Computed properties of InGa3Te4 (P3m1)

InGa3Te4 was modelled from InGa3S4 (P3m1; itself made from GaS by substitution) by replacing S by Te.

Structure relaxed by PBE+D3(BJ) in our DFT code. Also run on that structure: r2SCAN (VASP). Relaxed separately: PBE+D3 (VASP).

Computing times, on virtual CPUs of a shared Intel Xeon (Granite Rapids) server
Method | k-points | One run
PBE+D3(BJ) (our DFT code) | 11×11×2 | 2.1 min on 1 CPU
PBE+D3 (VASP) | 11×11×2 | not given
r2SCAN (VASP) | 11×11×2 | not given
One run is the wall time to compute the 8-atom cell from scratch, at fixed geometry with those k-points, plus any analysis of its bands, orbitals and charges, which differs between methods.

Spin-orbit coupling is left out of the properties listed below, though the crystal holds Te.

data_InGa3Te4
_symmetry_space_group_name_H-M 'P3m1'
_symmetry_Int_Tables_number 156
_cell_length_a 4.13
_cell_length_b 4.13
_cell_length_c 16.924
_cell_angle_alpha 90
_cell_angle_beta 90
_cell_angle_gamma 120
loop_
_atom_site_label
_atom_site_fract_x
_atom_site_fract_y
_atom_site_fract_z
Te1 0 0 0.0934
Te2 0.3333 0.6667 0.6049
Te3 0.3333 0.6667 0.8975
Te4 0 0 0.4113
Ga1 0 0 0.6789
Ga2 0.3333 0.6667 0.1681
Ga3 0 0 0.8233
In1 0.3333 0.6667 0.3226

At 0 K, PBE+D3(BJ) finds no imaginary vibration at the zone centre.

Method | Band gap (eV) | Formation energy (eV/atom) | Volume per atom (Å³) | Highest phonon at Γ (cm⁻¹)
PBE+D3(BJ) | 0.06 | −0.286 | 31.25 | 277
r2SCAN | 0.29 | n/a | n/a | n/a
PBE+D3 | 0.19 | −0.343 | 32.40 | n/a